Crystal record: RbNaPdC2 (P3m1)

This crystal was derived from RbKPdC2 (P3m1) by replacing K by Na.

Method
We optimised the atoms and lattice with plane-wave HSE06 in VASP, keeping the symmetry. We then ran TASK (GPAW) on the result. For comparison we relaxed it with r2SCAN (VASP) and the machine-learned potential PET-OMAD-S.

Computing times, on virtual CPUs of a shared Intel Xeon server
Method | k-points | One run
HSE06 (VASP) | 4×4×4 | not given
r2SCAN (VASP) | 5×5×5 | not given
TASK (GPAW) | 5×5×5 | 57 s on 2 CPUs
PET-OMAD-S | n/a | under 1 s on 1 CPU
One run is the wall time to compute the 5-atom cell from scratch, at fixed geometry with those k-points, plus any analysis of its bands, orbitals and charges, which differs between methods. Semilocal runs correct the energies, forces and stresses of HSE06 (VASP) for a coarse k-mesh, and a single run's time leaves them out.

The formation energy's elemental references include diamond-cubic C. TASK is a meta-GGA for band gaps, whose exchange depends strongly on the kinetic energy density, with LDA correlation.

Structure
The crystal is trigonal (P3m1). Its primitive cell in POSCAR format:
RbNaPdC2
1.0
5.0778 0 0
-2.5389 4.3975 0
0 0 5.2588
C Na Rb Pd
2 1 1 1
Direct
0.6667 0.3333 0.9126
0.6667 0.3333 0.6736
0.3333 0.6667 0.5221
0 0 0.9759
0.6667 0.3333 0.2969

Rb has 3 C at 2.95 Å.

Properties
Property | HSE06 | r2SCAN | PET-OMAD-S | TASK
Band gap (eV) | 2.05 | 1.35 | n/a | 1.96
Formation energy (eV/atom) | 0.014 | −0.022 | 0.145 | n/a
Volume per atom (Å³) | 23.49 | 23.19 | 22.80 | n/a
Harmonic-mean electron mass (m_e) | n/a | 0.367 | n/a | 0.393
Highest TO phonon at Γ (cm⁻¹) | n/a | n/a | 1824 | n/a

In HSE06 the gap is nearly direct; the valence edge is mainly Pd d and C p; the conduction edge is mainly Pd p and C p.

Stability
At 0 K, PBEsol in the program Quantum ESPRESSO finds no imaginary vibration at the zone centre, though PET-OMAD-S finds almost no stiffness against one strain.